TaNbGe2Si2 (Cm)

This crystal was modelled from TaWGe2Si2 (Cm; itself made from WSi2 by substitution) by replacing W by Nb.

Structure relaxed by PBEsol in the program VASP. Relaxed separately: the machine-learned potential PET-OMAD-S.

Computing times, on virtual CPUs of a shared server
Method | k-points | One run
PBEsol (VASP) | 13×13×7 | 4.2 min on 4 CPUs
rSCAN (VASP) | 13×13×7 | 5.6 min on 6 CPUs
PET-OMAD-S | n/a | under 1 s on 1 CPU
One run is the wall time to compute the 6-atom cell from scratch, at fixed geometry with those k-points, plus any analysis of its bands, orbitals and charges, which differs between methods.

The density of states is a broadened average over interpolated bands, and can be 20% or more from the value at the Fermi level itself.

data_TaNbGe2Si2
_symmetry_space_group_name_H-M 'Cm'
_symmetry_Int_Tables_number 8
_cell_length_a 8.946
_cell_length_b 3.308
_cell_length_c 6.627
_cell_angle_alpha 90
_cell_angle_beta 111.71
_cell_angle_gamma 90
loop_
_atom_site_label
_atom_site_fract_x
_atom_site_fract_y
_atom_site_fract_z
Si1 0.6646 0 0.3262
Si2 0.3354 0 0.1724
Ge1 0.6672 0 0.8396
Ge2 0.3328 0 0.6621
Ta1 0.0002 0 0.4934
Nb1 0.9998 0 0.0063

At 0 K, PET-OMAD-S finds no imaginary vibration in a supercell of 48 atoms.

Method | Formation energy (eV/atom) | Volume per atom (Å³) | Bulk modulus (GPa) | Density of states at E_F (states/eV per atom)
PBEsol | −0.416 | 15.18 | n/a | 0.29
PET-OMAD-S | −0.406 | 15.19 | 154 | n/a

It has no band gap in PBEsol, and the states at the Fermi level are mainly Nb d and Ta d.